Relaxed structures: Zn3Se2Te

One point defect at a time was put into Zn3Se2Te: Zn vacancy (next to 3 Se and 1 Te); Se vacancy (site 1 of 3); H interstitial. The perfect cell has 24 atoms. Its lattice was held, and the atoms relaxed.

A neutral Zn vacancy (next to 3 Se and 1 Te) in Zn3Se2Te (C222), 24-atom cell, relaxed in r2SCAN:
23
Lattice="5.8234 0 5.8124 -5.8234 0 5.8124 2.9117 -8.7228 0" pbc="T T T"
Zn 1.374 -7.445 1.501
Zn 1.451 -1.309 1.558
Se -0.001 -5.875 2.909
Se 2.913 -2.841 2.902
Se 2.891 -8.667 2.956
Zn 1.526 -4.425 4.223
Zn -1.412 -7.334 4.346
Zn -1.481 -1.371 4.269
Zn 4.229 -1.303 4.377
Te 3.047 -5.985 5.688
Se 5.724 -8.641 5.81
Te -2.939 -5.827 5.846
Te 0.034 -2.904 5.797
Te 5.81 -2.861 5.813
Se -2.907 -0.015 5.824
Zn 1.415 -7.296 7.3
Zn 1.542 -1.35 7.299
Zn -1.411 -4.376 7.429
Zn 4.351 -4.418 7.355
Se 0.017 -5.846 8.723
Se 2.922 -2.881 8.698
Se -0.016 -0.001 8.736
Zn 1.44 -4.362 10.001

A neutral Zn vacancy (next to 3 Se and 1 Te) in Zn3Se2Te (C222), 24-atom cell, relaxed in PBEsol:
23
Lattice="5.7851 0 5.7757 -5.7851 0 5.7757 2.8925 -8.6651 0" pbc="T T T"
Zn 1.361 -7.409 1.494
Zn 1.438 -1.292 1.555
Se 0.001 -5.839 2.89
Se 2.894 -2.82 2.884
Se 2.888 -8.584 2.964
Zn 1.528 -4.407 4.201
Zn -1.467 -1.368 4.241
Zn -1.405 -7.284 4.323
Zn 4.192 -1.285 4.355
Te 3.068 -5.983 5.615
Se 5.655 -8.553 5.754
Te -2.928 -5.786 5.814
Te 0.041 -2.895 5.762
Te 5.769 -2.834 5.778
Se -2.882 -0.013 5.789
Zn 1.415 -7.226 7.248
Zn 4.318 -4.4 7.296
Zn 1.533 -1.336 7.251
Zn -1.399 -4.352 7.388
Se 2.904 -2.866 8.635
Se 2.874 -8.662 8.682
Se -0.005 -5.83 8.694
Zn 1.422 -4.33 9.935

A neutral Se vacancy (site 1 of 3) in Zn3Se2Te (C222), 24-atom cell, relaxed in r2SCAN:
23
Lattice="5.8234 0 5.8124 -5.8234 0 5.8124 2.9117 -8.7228 0" pbc="T T T"
Zn 1.533 -1.39 1.297
Zn 1.394 -7.282 1.525
Se -0.041 -0.098 2.825
Se -0.036 -5.863 2.902
Se 2.835 -2.778 2.933
Zn 1.445 -4.418 4.193
Zn 4.427 -1.394 4.292
Zn -1.307 -7.434 4.411
Zn -1.579 -1.375 4.372
Zn 4.093 -7.762 4.607
Te 5.963 -3.046 5.584
Te -2.9 -5.87 5.794
Te 2.915 -5.843 5.808
Te 0.074 -2.854 5.817
Se 2.981 -0.055 5.829
Se 0.141 -8.619 5.94
Zn -1.79 -4.007 7.106
Zn 4.449 -4.29 7.3
Zn 1.572 -1.387 7.406
Zn 1.47 -6.668 7.966
Se 2.962 -8.656 8.738
Se 2.964 -2.914 8.723
Zn 1.376 -4.799 9.598

A neutral Se vacancy (site 1 of 3) in Zn3Se2Te (C222), 24-atom cell, relaxed in PBEsol:
23
Lattice="5.7851 0 5.7757 -5.7851 0 5.7757 2.8925 -8.6651 0" pbc="T T T"
Zn 1.524 -1.382 1.304
Zn 1.383 -7.229 1.514
Se -0.048 -0.096 2.811
Se -0.037 -5.817 2.889
Se 2.825 -2.753 2.927
Zn 1.445 -4.387 4.167
Zn 4.418 -1.389 4.282
Zn -1.299 -7.363 4.399
Zn -1.558 -1.354 4.372
Zn 4.088 -7.691 4.567
Te 5.955 -3.039 5.542
Te -2.919 -5.815 5.724
Te 2.911 -5.788 5.781
Te 0.083 -2.836 5.79
Se 2.968 -0.061 5.8
Se 0.155 -8.518 5.954
Zn -1.782 -3.991 7.06
Zn 4.428 -4.231 7.268
Zn 1.568 -1.376 7.373
Zn 1.387 -6.716 7.809
Se 2.949 -8.591 8.69
Se 2.933 -2.899 8.699
Zn 1.332 -4.826 9.456

A neutral H interstitial in Zn3Se2Te (C222), 24-atom cell, relaxed in r2SCAN:
25
Lattice="5.8234 0 5.8124 -5.8234 0 5.8124 2.9117 -8.7228 0" pbc="T T T"
Zn 1.285 -7.325 1.541
Zn 1.397 -1.204 1.5
Se -0.075 -5.801 2.917
Se 2.857 -2.543 2.941
Se 2.819 -8.654 2.995
H 2.854 -5.212 2.956
Zn 1.641 -4.41 4.057
Zn -1.413 -7.301 4.333
Zn 4.383 -7.317 4.413
Zn -1.491 -1.425 4.438
Zn 4.315 -1.245 4.411
Se -0.018 -8.664 5.831
Te -3.01 -5.863 5.818
Te 2.896 -5.79 5.911
Te -0.074 -3.093 5.866
Te 5.783 -2.819 5.864
Se 2.812 -0.014 5.899
Zn 1.367 -1.462 7.303
Zn 1.336 -7.291 7.358
Zn 4.304 -4.254 7.472
Zn -1.764 -4.449 7.663
Se 2.885 -8.676 8.735
Se -0.04 -5.847 8.811
Se 2.849 -2.792 8.788
Zn 1.411 -4.305 10.081

A neutral H interstitial in Zn3Se2Te (C222), 24-atom cell, relaxed in PBEsol:
25
Lattice="5.7851 0 5.7757 -5.7851 0 5.7757 2.8925 -8.6651 0" pbc="T T T"
Zn 1.277 -7.278 1.533
Zn 1.389 -1.198 1.491
Se -0.073 -5.759 2.9
H 2.837 -5.197 2.938
Se 2.839 -2.54 2.921
Se 2.801 -8.597 2.978
Zn 1.612 -4.368 4.046
Zn -1.405 -7.253 4.306
Zn 4.353 -7.265 4.382
Zn -1.48 -1.416 4.413
Zn 4.286 -1.24 4.382
Se -0.015 -8.607 5.795
Te -2.989 -5.824 5.786
Te -0.074 -3.083 5.828
Te 5.746 -2.804 5.828
Te 2.876 -5.746 5.868
Se 2.791 -0.015 5.861
Zn 1.328 -7.238 7.311
Zn 1.355 -1.453 7.254
Zn 4.273 -4.225 7.426
Zn -1.736 -4.409 7.599
Se 2.865 -8.618 8.677
Se 2.829 -2.768 8.734
Se -0.042 -5.803 8.754
Zn 1.405 -4.276 10.018
